Crystal record: CdGeNBi (P3m1)

This crystal was modelled from CdGeNSb (P3m1; itself made from GaN by substitution) by replacing Sb by Bi.

VASP relaxed the cell in PBE, with PBE PAW potentials (N, Ge_d, Cd, Bi_d), a 520 eV cutoff, Gaussian smearing of 0.1 eV. A copy was also relaxed with the machine-learned potential PET-OMat-S.

Computing times, on virtual CPUs of a shared server
Method | k-points | One run
PBE (VASP) | 10×10×5 | not given
r2SCAN+D3(BJ) (GPAW) | 10×10×5 | 3.9 min on 4 CPUs
PET-OMat-S | n/a | under 1 s on 1 CPU
One run is the wall time to compute the 4-atom cell from scratch, at fixed geometry with those k-points, plus any analysis of its bands, orbitals and charges, which differs between methods.

The density of states is a broadened average over interpolated bands, and can be 20% or more from the value at the Fermi level itself. The Fermi velocity is from interpolated bands, which at times puts it 10 to 20% too low.

{"space_group": "P3m1 (No. 156)", "abc_angstrom": [4.028, 4.028, 6.907], "angles": [90, 90, 120], "sites": [["N", "1b", 0.3333, 0.6667, 0.8575], ["Ge", "1b", 0.3333, 0.6667, 0.5885], ["Cd", "1a", 0, 0, 0.926], ["Bi", "1a", 0, 0, 0.378]]}

Property | Method and value
Formation energy (eV/atom) | PBE gives 0.366, PET-OMat-S gives 0.352
Volume per atom (Å³) | PBE gives 24.27, PET-OMat-S gives 24.27
Bulk modulus (GPa) | PET-OMat-S gives 47
Density of states at E_F (states/eV per atom) | PBE gives 0.18
Highest phonon at Γ (cm⁻¹) | PBE gives 593, PET-OMat-S gives 581
Mean Fermi velocity (10⁵ m/s) | PBE gives 3.5

It has no band gap in PBE.

At 0 K, PBE finds no imaginary vibration at the zone centre, though local-orbital PBEsol in the program CP2K finds almost no stiffness against one strain. In PBE it is unstable against its elements.